Pt4GeSi3 (Cm)

The starting structure is that of PtSi (Pnma), with 1/4 of the Si replaced by Ge in one ordered arrangement.

GPAW relaxed the cell in PBEsol, with GPAW's PBE PAW data sets, plane waves to 500 eV, Gaussian smearing of 0.1 eV. A copy was also relaxed with the machine-learned potential PET-OMat-S.

Computing times, on virtual CPUs of a shared server
Method | k-points | One run
PBEsol (GPAW) | 6×6×6 | 6.3 min on 8 CPUs
PET-OMat-S | n/a | under 1 s on 1 CPU
One run is the wall time to compute the 16-atom cell from scratch, at fixed geometry with those k-points, plus any analysis of its bands, orbitals and charges, which differs between methods.

The density of states is a broadened average over interpolated bands, and can be 20% or more from the value at the Fermi level itself. The k-mesh alone can make changes of about 3% in the density of states, so its trend here is hardly resolved.

The crystal is monoclinic (Cm). Its primitive cell in POSCAR format:
Pt4GeSi3
1.0
5.629 0.0003 3.627
5.629 0.0003 -3.627
-0.0052 5.983 0
Si Ge Pt
6 2 8
Direct
0.4651 0.4651 0.0855
0.0355 0.5338 0.9157
0.2848 0.7845 0.5844
0.5338 0.0355 0.9157
0.7149 0.7149 0.417
0.7845 0.2848 0.5844
0.2144 0.2144 0.4112
0.9648 0.9648 0.0867
0.3776 0.3776 0.7032
0.1303 0.622 0.312
0.625 0.625 0.8028
0.8638 0.3883 0.1881
0.8713 0.8713 0.6884
0.622 0.1303 0.312
0.124 0.124 0.8049
0.3883 0.8638 0.1881

At 0 K, PET-OMat-S finds it unstable, with imaginary vibration at the zone centre (down to 31i cm⁻¹).

Property | PBEsol | PET-OMat-S
Formation energy (eV/atom) | −0.660 | −0.609
Volume per atom (Å³) | 15.27 | 15.70
Density of states within 0.4 eV of E_F (states/eV per atom) | 0.25 | n/a

It has no band gap in PBEsol.